Relaxed structures: TaW2MoSe8

One point defect at a time was put into TaW2MoSe8: W-on-Se antisite (site 1 of 4); Se vacancy (site 3 of 4); W interstitial. The perfect cell has 24 atoms. Its lattice was held, and the atoms relaxed.

TaW2MoSe8 (Pmm2), relaxed in r2SCAN+rVV10 (VASP):
{"group": "Pmm2", "cell": {"a": 3.348, "b": 13.01, "c": 5.803}, "sites": [["Mo", "1b", 0, 0.5, 0.3349], ["Se", "2g", 0, 0.1269, 0.3336], ["Se", "2g", 0, 0.3707, 0.6638], ["Se", "2h", 0.5, 0.1269, 0.8335], ["Se", "2h", 0.5, 0.3729, 0.1697], ["Ta", "1d", 0.5, 0.5, 0.8303], ["W", "1a", 0, 0, 0.6668], ["W", "1c", 0.5, 0, 0.1669]]}

TaW2MoSe8 (Pmm2), relaxed in rev-vdW-DF2 (VASP):
{"group": "Pmm2", "cell": {"a": 3.341, "b": 12.928, "c": 5.793}, "sites": [["Mo", "1b", 0, 0.5, 0.3338], ["Se", "2g", 0, 0.1293, 0.3336], ["Se", "2g", 0, 0.3686, 0.6634], ["Se", "2h", 0.5, 0.1293, 0.8335], ["Se", "2h", 0.5, 0.3703, 0.1699], ["Ta", "1d", 0.5, 0.5, 0.8317], ["W", "1a", 0, 0, 0.6669], ["W", "1c", 0.5, 0, 0.1668]]}

A neutral W-on-Se antisite (site 1 of 4) in TaW2MoSe8 (Pmm2), 24-atom cell, relaxed in r2SCAN+rVV10 (VASP):
24
Lattice="-6.6957 0 0 3.3479 0 5.8027 0 13.0099 0" pbc="T T T"
Ta -1.674 6.549 0.902
Se -5.022 1.623 0.985
Se -1.674 1.626 0.993
Ta -5.022 6.516 0.968
Se -5.022 11.324 0.987
Se -1.674 11.329 0.973
Se -3.354 4.851 1.932
Se 0.007 4.851 1.932
Se -3.367 8.247 1.93
Se 0.019 8.247 1.93
W -3.352 12.974 1.952
W 0.004 12.974 1.952
Se -3.341 1.623 3.885
Se -0.007 1.623 3.885
Mo -3.37 6.54 3.872
Mo 0.022 6.54 3.872
Se -3.364 11.327 3.896
Se 0.016 11.327 3.896
W 1.674 8.196 4.681
Se 1.674 4.804 4.789
Se -1.674 4.861 4.845
Se -1.674 8.219 4.855
W -1.674 12.971 4.86
W 1.674 12.997 4.857

A neutral W-on-Se antisite (site 1 of 4) in TaW2MoSe8 (Pmm2), 24-atom cell, relaxed in rev-vdW-DF2 (VASP):
24
Lattice="-6.6822 0 0 3.3411 0 5.7926 0 12.9284 0" pbc="T T T"
Ta -1.671 6.517 0.893
Se -5.012 1.644 0.986
Se -1.671 1.647 0.995
Ta -5.012 6.472 0.972
Se -5.012 11.223 0.989
Se -1.671 11.228 0.974
Se -3.341 4.79 1.927
Se 0 4.79 1.927
Se -3.36 8.227 1.928
Se 0.019 8.227 1.928
W -3.345 12.893 1.952
W 0.004 12.893 1.952
Se -3.334 1.644 3.881
Se -0.008 1.644 3.881
Mo -3.359 6.496 3.86
Mo 0.018 6.496 3.86
Se -3.358 11.226 3.893
Se 0.017 11.226 3.893
W 1.671 8.173 4.653
Se 1.671 4.746 4.777
Se -1.671 4.798 4.835
Se -1.671 8.19 4.846
W -1.671 12.89 4.854
W 1.671 12.917 4.852

A neutral Se vacancy (site 3 of 4) in TaW2MoSe8 (Pmm2), 24-atom cell, relaxed in r2SCAN+rVV10 (VASP):
23
Lattice="-6.6957 0 0 3.3479 0 5.8027 0 13.0099 0" pbc="T T T"
Se -5.019 1.642 0.966
Se -1.677 1.642 0.966
Se -5.025 11.351 0.97
Se -1.671 11.351 0.97
Ta -5.156 6.52 1.054
Ta -1.54 6.52 1.054
Se 0 4.689 1.936
Se -3.348 4.879 1.923
W -3.348 13 1.937
W 0 13.006 1.936
Se -3.348 8.16 1.953
Mo 0 6.544 3.693
Se -3.348 1.643 3.87
Se 0 1.64 3.873
Mo -3.348 6.518 3.895
Se -3.348 11.348 3.87
Se 0 11.351 3.866
Se -1.627 4.906 4.825
Se 1.627 4.906 4.825
Se -1.647 8.153 4.811
Se 1.647 8.153 4.811
W -1.675 12.999 4.836
W 1.675 12.999 4.836

A neutral Se vacancy (site 3 of 4) in TaW2MoSe8 (Pmm2), 24-atom cell, relaxed in rev-vdW-DF2 (VASP):
23
Lattice="-6.6822 0 0 3.3411 0 5.7926 0 12.9284 0" pbc="T T T"
Se -5.008 1.667 0.965
Se -1.674 1.667 0.965
Se -5.015 11.255 0.969
Se -1.667 11.255 0.969
Ta -5.144 6.48 1.051
Ta -1.538 6.48 1.051
W 0 0.002 1.933
Se 0 4.626 1.933
Se -3.341 4.82 1.92
Se -3.341 8.136 1.95
W -3.341 12.924 1.934
Mo 0 6.493 3.693
Se -3.341 1.669 3.864
Se 0 1.666 3.867
Mo -3.341 6.472 3.883
Se -3.341 11.252 3.863
Se 0 11.254 3.86
Se -1.626 4.846 4.819
Se 1.626 4.846 4.819
Se -1.644 8.123 4.8
Se 1.644 8.123 4.8
W -1.671 12.923 4.828
W 1.671 12.923 4.828

A neutral W interstitial in TaW2MoSe8 (Pmm2), 24-atom cell, relaxed in r2SCAN+rVV10 (VASP) (doubtful: the cells may differ in a second way, such as a distortion that only some of them made, so their differences needn't come from the stated change):
25
Lattice="-6.6957 0 0 3.3479 0 5.8027 0 13.0099 0" pbc="T T T"
Se -5.892 1.693 0.467
Se -2.544 1.725 0.469
Se -5.892 11.39 0.473
Se -2.544 11.378 0.465
W -4.19 0.039 1.412
W -0.899 0.039 1.412
Ta -4.257 6.579 1.448
Ta -0.832 6.579 1.448
Se -2.544 4.907 2.423
Se 0.803 4.872 2.433
Se -2.544 8.246 2.374
Se 0.803 8.311 2.408
Se -4.221 1.689 3.365
Se -0.868 1.689 3.365
Se -4.229 11.396 3.36
Se -0.859 11.396 3.36
W -2.544 0.059 4.335
Mo -2.544 6.603 4.324
Mo 0.803 6.619 4.289
W -2.544 9.8 4.326
W 0.803 0.042 4.374
Se -0.866 4.946 5.276
Se 2.473 4.946 5.276
Se -0.857 8.241 5.308
Se 2.464 8.241 5.308

A neutral W interstitial in TaW2MoSe8 (Pmm2), 24-atom cell, relaxed in rev-vdW-DF2 (VASP) (doubtful: the cells may differ in a second way, such as a distortion that only some of them made, so their differences needn't come from the stated change):
25
Lattice="-6.6822 0 0 3.3411 0 5.7926 0 12.9284 0" pbc="T T T"
Se -5.88 1.738 0.465
Se -2.539 1.784 0.471
Se -5.88 11.314 0.49
Se -2.539 11.295 0.467
W -4.175 0.07 1.407
W -0.904 0.07 1.407
Ta -4.251 6.509 1.449
Ta -0.827 6.509 1.449
Se -2.539 4.821 2.419
Se 0.802 4.78 2.428
Se -2.539 8.195 2.357
Se 0.802 8.269 2.403
Se -4.235 11.325 3.349
Se -0.843 11.325 3.349
Se -4.209 1.732 3.363
Se -0.869 1.732 3.363
W -2.539 0.074 4.331
Mo -2.539 6.538 4.31
Mo 0.802 6.547 4.272
W -2.539 9.744 4.318
W 0.802 0.074 4.379
Se -0.866 4.863 5.262
Se 2.469 4.863 5.262
Se -0.847 8.186 5.3
Se 2.451 8.186 5.3
